Computed properties of TaNbSe5 (Imma)

This crystal was derived from TaNbO5 (C2/m; itself made from Ta2O5 by substitution) by replacing O by Se.

Method
PBE: plane-wave DFT (VASP), gave the structure
MACE-MPA-0: machine-learned potential, relaxed for itself

Computing times, on virtual CPUs of a shared server
Method | k-points | One run
PBE (VASP) | 4×4×7 | 3.8 min on 8 CPUs
r2SCAN (VASP) | 4×4×7 | 5.3 min on 12 CPUs
HSEsol (VASP) | 2×2×4 | 10 min on 16 CPUs
MACE-MPA-0 | n/a | under 1 s on 1 CPU
One run is the wall time to compute the 14-atom cell from scratch, at fixed geometry with those k-points, plus any analysis of its bands, orbitals and charges, which differs between methods.

A machine-learned potential finds that this structure, once disturbed, distorts and gains at least 92 meV per atom. The density of states is a broadened average over interpolated bands, and can be 20% or more from the value at the Fermi level itself.

Structure
The crystal is orthorhombic (Imma). Its primitive cell in POSCAR format:
TaNbSe5
1.0
-4.9852 8.365 0.2118
4.9852 8.365 0.2118
0 -1.425 -4.8867
Se Nb Ta
10 2 2
Direct
0.8377 0.3345 0.3361
0.1623 0.6655 0.6639
0.5683 0.5683 0.8183
0.9112 0.9112 0.1612
0.753 0.753 0.503
0.3345 0.8377 0.3361
0.6655 0.1623 0.6639
0.0888 0.0888 0.8388
0.4317 0.4317 0.1817
0.247 0.247 0.497
0.9259 0.9259 0.6759
0.0741 0.0741 0.3241
0.6058 0.6058 0.3558
0.3942 0.3942 0.6442

Stability
At 0 K, MACE-MPA-0 finds a vibration that is very soft or unstable.

Properties
Property | Method and value
Formation energy (eV/atom) | PBE gives −0.425, MACE-MPA-0 gives −0.436
Volume per atom (Å³) | PBE gives 28.90, MACE-MPA-0 gives 28.29
Bulk modulus (GPa) | MACE-MPA-0 gives 48
Density of states within 0.4 eV of E_F (states/eV per atom) | PBE gives 0.48

It has no band gap in PBE, and the states at the Fermi level are mainly Se p and Nb d.